Relaxed structures: CrBr3

In a sheet of CrBr3, a fraction x of the Br atoms was replaced by Cl. Every composition used one cell of 8 atoms with 6 of these sites, and the atoms and the in-plane lattice relaxed.

A sheet of Cr2Br3Cl3, spin-polarized, relaxed in PBEsol (Quantum ESPRESSO):
8
Lattice="6.1135 -0.0066 0 -3.0624 5.2911 0 0 0 15.7848" pbc="T T F"
Br 4.143 0.113 6.395
Cl 1.125 1.613 6.594
Cl 3.889 3.54 6.594
Cr 0.006 0.015 7.876
Cr 3.065 1.772 7.876
Cl 5.025 1.64 9.133
Br 2.003 0.086 9.335
Br 2.128 3.537 9.335
